Relaxed structures: Ti4CN3

Superlattices of Ti4CN3 and Cr4CN3 were built with (001) interfaces. Each has n planes of Ti and then n of Cr, and n was varied. Indices refer to the conventional cell of the ordered crystal (Cmmm). On the cubic axes of the simpler crystal in which C and N aren't told apart, (001) is of the type {110}. Each stands free: its atoms and lattice relaxed, so the two kinds of layer share one in-plane lattice. The two pure crystals are given unstrained, in the same structure.

Ti4CN3 (Cmmm), relaxed in PBEsol (VASP):
{"group": "Cmmm", "cell": {"a": 5.984, "b": 8.458, "c": 2.986}, "sites": [["C", "2d", 0, 0, 0.5], ["N", "2c", 0, 0.5, 0.5], ["N", "4e", 0.25, 0.25, 0], ["Ti", "4g", 0.2484, 0, 0], ["Ti", "4j", 0, 0.2479, 0.5]]}

Cr4CN3 (Cmmm), spin-polarized, not the ground state, unstable to distortion according to a learned potential, relaxed in PBEsol (VASP):
{"group": "Cmmm", "cell": {"a": 5.734, "b": 8.093, "c": 2.861}, "sites": [["C", "2d", 0, 0, 0.5], ["Cr", "4g", 0.2388, 0, 0], ["Cr", "4j", 0, 0.2468, 0.5], ["N", "2c", 0, 0.5, 0.5], ["N", "4e", 0.25, 0.25, 0]]}
